Relaxed structures: GaAlN2

Films of GaAlN2 with (11-20) faces were cut to different thicknesses. Each has the bulk's composition, and bare surfaces. The in-plane lattice was held at the bulk's, and all atoms relaxed.

GaAlN2 (P3m1), relaxed in LDA (VASP):
{"group": "P3m1", "cell": {"a": 3.125, "c": 10.113}, "sites": [["Al", "1a", 0, 0, 0.5028], ["Al", "1b", "1/3", "2/3", 0.747], ["Ga", "1a", 0, 0, 0.9979], ["Ga", "1b", "1/3", "2/3", 0.2535], ["N", "1a", 0, 0, 0.1898], ["N", "1a", 0, 0, 0.6894], ["N", "1b", "1/3", "2/3", 0.4459], ["N", "1b", "1/3", "2/3", 0.9336]]}

The (11-20) surface of GaAlN2 (P3m1), 4.7 Å film, relaxed in LDA (VASP):
24
Lattice="10.1131 0 0 0 5.4119 0 0 0 16.1246" pbc="T T F"
N 0.714 2.672 6.468
N 5.652 2.701 6.527
N 3.194 4.522 6.54
N 8.227 4.539 6.45
Ga 7.465 2.869 6.639
Ga 10.04 4.324 6.636
Al 2.48 2.879 6.672
Al 4.959 4.359 6.674
Al 2.577 0.02 8.062
N 5.663 0.004 8.062
Ga 7.609 0.012 8.062
Ga 0.063 1.787 8.062
N 3.168 1.808 8.062
Al 5.064 1.786 8.062
N 8.238 1.808 8.062
N 0.683 5.398 8.062
Al 2.48 2.879 9.452
Ga 7.465 2.869 9.485
Ga 10.04 4.324 9.488
Al 4.959 4.359 9.45
N 5.652 2.701 9.597
N 3.194 4.522 9.585
N 0.714 2.672 9.656
N 8.227 4.539 9.674

The (11-20) surface of GaAlN2 (P3m1), 6.2 Å film, relaxed in LDA (VASP):
32
Lattice="10.1131 0 0 0 5.4119 0 0 0 17.6869" pbc="T T F"
N 0.712 2.689 6.471
N 5.656 2.713 6.544
N 8.231 4.526 6.455
N 3.193 4.506 6.555
Al 2.468 2.879 6.724
Ga 7.463 2.869 6.68
Ga 10.037 4.332 6.682
Al 4.949 4.353 6.722
Al 2.566 0.025 8.006
Ga 7.58 0.014 7.992
Ga 0.038 1.782 7.985
Al 5.048 1.784 8.015
N 5.641 0.001 8.068
N 3.16 1.81 8.069
N 8.222 1.808 8.052
N 0.682 5.401 8.053
N 0.682 2.695 9.634
N 5.641 2.706 9.619
N 3.16 4.516 9.618
N 8.222 4.513 9.635
Al 2.566 2.731 9.68
Ga 7.58 2.72 9.695
Ga 0.038 4.488 9.702
Al 5.048 4.49 9.672
Al 2.468 0.173 10.963
Ga 7.463 0.163 11.006
Al 4.949 1.647 10.965
Ga 10.037 1.626 11.004
N 5.656 0.007 11.142
N 3.193 1.8 11.132
N 8.231 1.82 11.232
N 0.712 5.395 11.216

The (11-20) surface of GaAlN2 (P3m1), 7.8 Å film, relaxed in LDA (VASP):
40
Lattice="10.1131 0 0 0 5.4119 0 0 0 19.2491" pbc="T T F"
N 8.226 4.529 6.446
N 0.711 2.685 6.465
N 5.65 2.714 6.549
N 3.19 4.506 6.563
Al 2.467 2.875 6.714
Ga 7.458 2.871 6.662
Ga 10.034 4.329 6.66
Al 4.946 4.356 6.718
Al 2.565 0.016 8.031
Ga 7.583 0.007 8.006
Ga 0.042 1.793 8.003
Al 5.047 1.791 8.035
N 8.221 1.803 8.038
N 0.678 5.407 8.038
N 5.642 0.008 8.067
N 3.158 1.802 8.066
N 0.673 2.684 9.625
Al 2.565 2.721 9.625
N 5.61 2.691 9.625
Ga 7.562 2.709 9.625
Ga 0.026 4.498 9.625
N 3.145 4.532 9.625
Al 5.041 4.503 9.625
N 8.198 4.525 9.625
Al 2.565 0.016 11.218
N 5.642 0.008 11.183
Ga 7.583 0.007 11.243
Ga 0.042 1.793 11.246
N 3.158 1.802 11.183
Al 5.047 1.791 11.214
N 8.221 1.803 11.211
N 0.678 5.407 11.211
Al 2.467 2.875 12.535
Al 4.946 4.356 12.532
Ga 7.458 2.871 12.587
Ga 10.034 4.329 12.589
N 5.65 2.714 12.701
N 3.19 4.506 12.687
N 0.711 2.685 12.784
N 8.226 4.529 12.804
